Crystal record: PrBC (I4mm)

This crystal was derived from LaC2 (I4/mmm) by replacing 50% of the C by B in an ordered pattern, then replacing La by Pr.

PBEsol: plane-wave DFT (VASP), gave the structure
PET-OMat-S: machine-learned potential, relaxed for itself

Computing times, on virtual CPUs of a shared Intel Xeon (Granite Rapids) server
Method | k-points | One run
PBEsol (VASP) | 13×13×13 | 97 s on 6 CPUs
PET-OMat-S | n/a | under 1 s on 1 CPU
One run is the wall time to compute the 3-atom cell from scratch, at fixed geometry with those k-points, plus any analysis of its bands, orbitals and charges, which differs between methods.

A machine-learned potential finds that this structure, once disturbed, distorts and gains at least 32 meV per atom. The formation energy's elemental references include diamond-cubic C. PBEsol: Without U the 4f levels lie too near the Fermi level. The Fermi velocity is from interpolated bands, which at times puts it 10 to 20% too low. The density of states is a broadened average over interpolated bands, and can be 20% or more from the value at the Fermi level itself. Bulk PrBC was computed with parallel spins. At its relaxed geometry under PBEsol, one antiparallel start ends about 25 meV per magnetic atom higher, and no other order was tried.

Property | Method and value
Formation energy (eV/atom) | PBEsol gives 0.169, PET-OMat-S gives 0.133
Spin moment per atom (μB) | PBEsol gives 0.55
Volume per atom (Å³) | PBEsol gives 15.06, PET-OMat-S gives 17.83
Density of states at E_F (states/eV per atom) | PBEsol gives 2.52
Mean Fermi velocity (10⁵ m/s) | PBEsol gives 0.8

It has no band gap in PBEsol, and the states at the Fermi level are mainly Pr f.

At 0 K, PET-OMat-S finds it unstable against strain. In PBEsol it is unstable against its elements.

The crystal is tetragonal (I4mm). Its primitive cell in POSCAR format:
PrBC
1.0
1.8725 -1.8725 -3.2209
-1.8725 1.8725 -3.2209
1.8725 1.8725 3.2209
B C Pr
1 1 1
Direct
0.6067 0.6067 0
0.3866 0.3866 0
0.0067 0.0067 0